Relaxed structures: Ge2BiSbTe5

Biaxial strain was applied to Ge2BiSbTe5 in the (001) plane. Positive strain is tensile. Indices refer to the conventional cell of the ordered crystal (Cm). The atoms and the rest of the lattice relaxed, so that the only stress is the imposed one.

Ge2BiSbTe5 (Cm), -0.8% biaxial strain in the (001) plane, relaxed in PBEsol (GPAW):
{"group": "Cm", "cell": {"a": 13.333, "b": 5.993, "c": 9.425, "beta": 134.0}, "sites": [["Bi", "2a", 0.1851, 0.5, 0.7976], ["Ge", "2a", 0.0852, 0, 0.3647], ["Ge", "2a", 0.4886, 0, 0.9806], ["Sb", "2a", 0.3187, 0, 0.2121], ["Te", "2a", 0.0052, 0, 0.0074], ["Te", "2a", 0.1079, 0.5, 0.3989], ["Te", "2a", 0.2117, 0, 0.8093], ["Te", "2a", 0.3091, 0.5, 0.2262], ["Te", "2a", 0.3885, 0, 0.6033]]}

Ge2BiSbTe5 (Cm), +0.8% biaxial strain in the (001) plane, relaxed in PBEsol (GPAW):
{"group": "Cm", "cell": {"a": 13.453, "b": 6.089, "c": 9.517, "beta": 134.62}, "sites": [["Bi", "2a", 0.3134, 0, 0.4273], ["Ge", "2a", 0.0116, 0.5, 0.003], ["Ge", "2a", 0.4129, 0.5, 0.1911], ["Sb", "2a", 0.1815, 0.5, 0.573], ["Te", "2a", 0.1109, 0.5, 0.8258], ["Te", "2a", 0.1895, 0, 0.6057], ["Te", "2a", 0.2884, 0.5, 0.3853], ["Te", "2a", 0.3947, 0, 0.1885], ["Te", "2a", 0.4971, 0.5, 0.0003]]}

Ge2BiSbTe5 (Cm), +1.6% biaxial strain in the (001) plane, relaxed in PBEsol (GPAW):
{"group": "Cm", "cell": {"a": 13.403, "b": 6.138, "c": 9.567, "beta": 134.46}, "sites": [["Bi", "2a", 0.3856, 0.5, 0.5732], ["Ge", "2a", 0.0091, 0.5, 0.9973], ["Ge", "2a", 0.2224, 0.5, 0.8108], ["Sb", "2a", 0.1097, 0, 0.4284], ["Te", "2a", 0.0844, 0.5, 0.3952], ["Te", "2a", 0.2048, 0, 0.809], ["Te", "2a", 0.2849, 0.5, 0.174], ["Te", "2a", 0.4032, 0, 0.6145], ["Te", "2a", 0.4959, 0.5, 0.9976]]}

Ge2BiSbTe5 (Cm), +1.6% biaxial strain in the (001) plane, other dimensions held, relaxed in PBEsol (GPAW):
{"group": "Cm", "cell": {"a": 13.505, "b": 6.138, "c": 9.545, "beta": 134.33}, "sites": [["Bi", "2a", 0.3155, 0, 0.4296], ["Ge", "2a", 0.0115, 0.5, 0.0026], ["Ge", "2a", 0.4149, 0.5, 0.1931], ["Sb", "2a", 0.1821, 0.5, 0.5735], ["Te", "2a", 0.1092, 0.5, 0.8241], ["Te", "2a", 0.1877, 0, 0.6022], ["Te", "2a", 0.2847, 0.5, 0.381], ["Te", "2a", 0.3975, 0, 0.193], ["Te", "2a", 0.4969, 0.5, 0.0009]]}
